Crystal record: Hf2SiN3 (C2/m)

Hf2SiN3 was modelled from Hf2TiN3 (C2/m; itself made from HfN by substitution) by replacing Ti by Si.

The geometry is from PBEsol (VASP, 520 eV cutoff) under symmetry constraints. Values from the machine-learned potential PET-OMat-S follow a separate relaxation.

Computing times, on virtual CPUs of a shared server
Method | k-points | One run
PBEsol (VASP) | 10×6×10 | 4 min on 2 CPUs
PET-OMat-S | n/a | under 1 s on 1 CPU
One run is the wall time to compute the 12-atom cell from scratch, at fixed geometry with those k-points, plus any analysis of its bands, orbitals and charges, which differs between methods.

A machine-learned potential finds that this structure, once disturbed, distorts and gains at least 123 meV per atom. The density of states is a broadened average over interpolated bands, and can be 20% or more from the value at the Fermi level itself.

{"space_group": "C2/m (No. 12)", "abc_angstrom": [13.348, 2.942, 6.401], "angles": [90, 100.42, 90], "sites": [["N", "2d", 0, 0.5, 0.5], ["N", "4i", 0.1635, 0, 0.7699], ["N", "4i", 0.1805, 0, 0.3717], ["N", "2b", 0, 0.5, 0], ["Si", "4i", 0.3247, 0, 0.4156], ["Hf", "4i", 0.0034, 0, 0.2479], ["Hf", "4i", 0.6693, 0, 0.0745]]}

Property | Method and value
Formation energy (eV/atom) | PBEsol gives −1.230, PET-OMat-S gives −1.048
Volume per atom (Å³) | PBEsol gives 10.30, PET-OMat-S gives 10.59
Bulk modulus (GPa) | PET-OMat-S gives 235
Density of states within 0.4 eV of E_F (states/eV per atom) | PBEsol gives 0.22

It has no band gap in PBEsol, and the states at the Fermi level are mainly Hf d.

At 0 K, PET-OMat-S finds it unstable, with imaginary vibration at the zone centre (down to 282i cm⁻¹).